Relaxed structures: Cd2Zn3S2Te3

Biaxial strain was applied to Cd2Zn3S2Te3 in the (0001) plane. Positive strain is tensile. Indices refer to the conventional cell of the ordered crystal (R3m). The atoms and the rest of the lattice relaxed, so that the only stress is the imposed one.

Cd2Zn3S2Te3 (R3m), relaxed in PBEsol (VASP):
{"group": "R3m", "cell": {"a": 4.217, "c": 51.907}, "sites": [["Cd", "3a", 0, 0, 0.2998], ["Cd", "3a", 0, 0, 0.4989], ["S", "3a", 0, 0, 0.1505], ["S", "3a", 0, 0, 0.5477], ["Te", "3a", 0, 0, 0.3532], ["Te", "3a", 0, 0, 0.7547], ["Te", "3a", 0, 0, 0.9426], ["Zn", "3a", 0, 0, 0.106], ["Zn", "3a", 0, 0, 0.7044], ["Zn", "3a", 0, 0, 0.8922]]}

Cd2Zn3S2Te3 (R3m), -2% biaxial strain in the (0001) plane, relaxed in HSE06 (VASP):
{"group": "R3m", "cell": {"a": 4.177, "c": 53.202}, "sites": [["Cd", "3a", 0, 0, 0.3002], ["Cd", "3a", 0, 0, 0.4993], ["S", "3a", 0, 0, 0.1501], ["S", "3a", 0, 0, 0.5473], ["Te", "3a", 0, 0, 0.3528], ["Te", "3a", 0, 0, 0.7542], ["Te", "3a", 0, 0, 0.9423], ["Zn", "3a", 0, 0, 0.1062], ["Zn", "3a", 0, 0, 0.7047], ["Zn", "3a", 0, 0, 0.8927]]}

Cd2Zn3S2Te3 (R3m), -2% biaxial strain in the (0001) plane, relaxed in PBEsol (VASP):
{"group": "R3m", "cell": {"a": 4.132, "c": 52.689}, "sites": [["Cd", "3a", 0, 0, 0.3005], ["Cd", "3a", 0, 0, 0.4994], ["S", "3a", 0, 0, 0.15], ["S", "3a", 0, 0, 0.5475], ["Te", "3a", 0, 0, 0.3529], ["Te", "3a", 0, 0, 0.7543], ["Te", "3a", 0, 0, 0.9421], ["Zn", "3a", 0, 0, 0.1063], ["Zn", "3a", 0, 0, 0.7049], ["Zn", "3a", 0, 0, 0.8923]]}

Cd2Zn3S2Te3 (R3m), -2% biaxial strain in the (0001) plane, relaxed in r2SCAN (VASP):
{"group": "R3m", "cell": {"a": 4.165, "c": 53.037}, "sites": [["Cd", "3a", 0, 0, 0.3004], ["Cd", "3a", 0, 0, 0.4993], ["S", "3a", 0, 0, 0.1498], ["S", "3a", 0, 0, 0.5474], ["Te", "3a", 0, 0, 0.353], ["Te", "3a", 0, 0, 0.7543], ["Te", "3a", 0, 0, 0.9421], ["Zn", "3a", 0, 0, 0.1062], ["Zn", "3a", 0, 0, 0.7049], ["Zn", "3a", 0, 0, 0.8925]]}

Cd2Zn3S2Te3 (R3m), -1% biaxial strain in the (0001) plane, relaxed in HSE06 (VASP):
{"group": "R3m", "cell": {"a": 4.22, "c": 52.85}, "sites": [["Cd", "3a", 0, 0, 0.5009], ["Cd", "3a", 0, 0, 0.7], ["S", "3a", 0, 0, 0.4526], ["S", "3a", 0, 0, 0.8497], ["Te", "3a", 0, 0, 0.0574], ["Te", "3a", 0, 0, 0.2455], ["Te", "3a", 0, 0, 0.647], ["Zn", "3a", 0, 0, 0.1074], ["Zn", "3a", 0, 0, 0.2955], ["Zn", "3a", 0, 0, 0.8939]]}

Cd2Zn3S2Te3 (R3m), -1% biaxial strain in the (0001) plane, relaxed in PBEsol (VASP):
{"group": "R3m", "cell": {"a": 4.174, "c": 52.291}, "sites": [["Cd", "3a", 0, 0, 0.3001], ["Cd", "3a", 0, 0, 0.4992], ["S", "3a", 0, 0, 0.1502], ["S", "3a", 0, 0, 0.5476], ["Te", "3a", 0, 0, 0.3531], ["Te", "3a", 0, 0, 0.7545], ["Te", "3a", 0, 0, 0.9423], ["Zn", "3a", 0, 0, 0.1061], ["Zn", "3a", 0, 0, 0.7046], ["Zn", "3a", 0, 0, 0.8922]]}

Cd2Zn3S2Te3 (R3m), -1% biaxial strain in the (0001) plane, relaxed in r2SCAN (VASP):
{"group": "R3m", "cell": {"a": 4.208, "c": 52.668}, "sites": [["Cd", "3a", 0, 0, 0.3001], ["Cd", "3a", 0, 0, 0.499], ["S", "3a", 0, 0, 0.1501], ["S", "3a", 0, 0, 0.5475], ["Te", "3a", 0, 0, 0.3532], ["Te", "3a", 0, 0, 0.7546], ["Te", "3a", 0, 0, 0.9423], ["Zn", "3a", 0, 0, 0.1061], ["Zn", "3a", 0, 0, 0.7047], ["Zn", "3a", 0, 0, 0.8924]]}

Cd2Zn3S2Te3 (R3m), +1% biaxial strain in the (0001) plane, relaxed in HSE06 (VASP):
{"group": "R3m", "cell": {"a": 4.305, "c": 52.151}, "sites": [["Cd", "3a", 0, 0, 0.2994], ["Cd", "3a", 0, 0, 0.4987], ["S", "3a", 0, 0, 0.1507], ["S", "3a", 0, 0, 0.5477], ["Te", "3a", 0, 0, 0.3533], ["Te", "3a", 0, 0, 0.7549], ["Te", "3a", 0, 0, 0.9431], ["Zn", "3a", 0, 0, 0.1058], ["Zn", "3a", 0, 0, 0.7041], ["Zn", "3a", 0, 0, 0.8924]]}

Cd2Zn3S2Te3 (R3m), +1% biaxial strain in the (0001) plane, relaxed in PBEsol (VASP):
{"group": "R3m", "cell": {"a": 4.259, "c": 51.539}, "sites": [["Cd", "3a", 0, 0, 0.2995], ["Cd", "3a", 0, 0, 0.4987], ["S", "3a", 0, 0, 0.1507], ["S", "3a", 0, 0, 0.5478], ["Te", "3a", 0, 0, 0.3534], ["Te", "3a", 0, 0, 0.7549], ["Te", "3a", 0, 0, 0.9428], ["Zn", "3a", 0, 0, 0.1058], ["Zn", "3a", 0, 0, 0.7042], ["Zn", "3a", 0, 0, 0.8921]]}

Cd2Zn3S2Te3 (R3m), +1% biaxial strain in the (0001) plane, relaxed in r2SCAN (VASP):
{"group": "R3m", "cell": {"a": 4.293, "c": 51.962}, "sites": [["Cd", "3a", 0, 0, 0.5014], ["Cd", "3a", 0, 0, 0.7004], ["S", "3a", 0, 0, 0.4523], ["S", "3a", 0, 0, 0.8494], ["Te", "3a", 0, 0, 0.0572], ["Te", "3a", 0, 0, 0.245], ["Te", "3a", 0, 0, 0.6465], ["Zn", "3a", 0, 0, 0.1078], ["Zn", "3a", 0, 0, 0.2958], ["Zn", "3a", 0, 0, 0.8942]]}

Cd2Zn3S2Te3 (R3m), +2% biaxial strain in the (0001) plane, relaxed in HSE06 (VASP):
{"group": "R3m", "cell": {"a": 4.348, "c": 51.82}, "sites": [["Cd", "3a", 0, 0, 0.5015], ["Cd", "3a", 0, 0, 0.7009], ["S", "3a", 0, 0, 0.4522], ["S", "3a", 0, 0, 0.8491], ["Te", "3a", 0, 0, 0.0567], ["Te", "3a", 0, 0, 0.2449], ["Te", "3a", 0, 0, 0.6466], ["Zn", "3a", 0, 0, 0.1076], ["Zn", "3a", 0, 0, 0.2961], ["Zn", "3a", 0, 0, 0.8943]]}

Cd2Zn3S2Te3 (R3m), +2% biaxial strain in the (0001) plane, relaxed in PBEsol (VASP):
{"group": "R3m", "cell": {"a": 4.301, "c": 51.181}, "sites": [["Cd", "3a", 0, 0, 0.2992], ["Cd", "3a", 0, 0, 0.4984], ["S", "3a", 0, 0, 0.1509], ["S", "3a", 0, 0, 0.548], ["Te", "3a", 0, 0, 0.3536], ["Te", "3a", 0, 0, 0.7551], ["Te", "3a", 0, 0, 0.9431], ["Zn", "3a", 0, 0, 0.1057], ["Zn", "3a", 0, 0, 0.704], ["Zn", "3a", 0, 0, 0.892]]}

Cd2Zn3S2Te3 (R3m), +2% biaxial strain in the (0001) plane, relaxed in r2SCAN (VASP):
{"group": "R3m", "cell": {"a": 4.335, "c": 51.602}, "sites": [["Cd", "3a", 0, 0, 0.2993], ["Cd", "3a", 0, 0, 0.4984], ["S", "3a", 0, 0, 0.1508], ["S", "3a", 0, 0, 0.5478], ["Te", "3a", 0, 0, 0.3537], ["Te", "3a", 0, 0, 0.7552], ["Te", "3a", 0, 0, 0.9431], ["Zn", "3a", 0, 0, 0.1057], ["Zn", "3a", 0, 0, 0.7041], ["Zn", "3a", 0, 0, 0.8921]]}

Cd2Zn3S2Te3 (R3m), +2% biaxial strain in the (0001) plane, other dimensions held, relaxed in HSE06 (VASP):
{"group": "R3m", "cell": {"a": 4.348, "c": 52.496}, "sites": [["Cd", "3a", 0, 0, 0.5014], ["Cd", "3a", 0, 0, 0.7007], ["S", "3a", 0, 0, 0.4524], ["S", "3a", 0, 0, 0.8494], ["Te", "3a", 0, 0, 0.0568], ["Te", "3a", 0, 0, 0.2451], ["Te", "3a", 0, 0, 0.6467], ["Zn", "3a", 0, 0, 0.1074], ["Zn", "3a", 0, 0, 0.296], ["Zn", "3a", 0, 0, 0.8942]]}

Cd2Zn3S2Te3 (R3m), +2% biaxial strain in the (0001) plane, other dimensions held, relaxed in PBEsol (VASP):
{"group": "R3m", "cell": {"a": 4.301, "c": 51.907}, "sites": [["Cd", "3a", 0, 0, 0.2994], ["Cd", "3a", 0, 0, 0.4986], ["S", "3a", 0, 0, 0.1506], ["S", "3a", 0, 0, 0.5478], ["Te", "3a", 0, 0, 0.3534], ["Te", "3a", 0, 0, 0.7549], ["Te", "3a", 0, 0, 0.943], ["Zn", "3a", 0, 0, 0.1058], ["Zn", "3a", 0, 0, 0.7041], ["Zn", "3a", 0, 0, 0.8923]]}

Cd2Zn3S2Te3 (R3m), +2% biaxial strain in the (0001) plane, other dimensions held, relaxed in r2SCAN (VASP):
{"group": "R3m", "cell": {"a": 4.335, "c": 52.305}, "sites": [["Cd", "3a", 0, 0, 0.2994], ["Cd", "3a", 0, 0, 0.4985], ["S", "3a", 0, 0, 0.1505], ["S", "3a", 0, 0, 0.5476], ["Te", "3a", 0, 0, 0.3535], ["Te", "3a", 0, 0, 0.755], ["Te", "3a", 0, 0, 0.943], ["Zn", "3a", 0, 0, 0.1058], ["Zn", "3a", 0, 0, 0.7042], ["Zn", "3a", 0, 0, 0.8924]]}
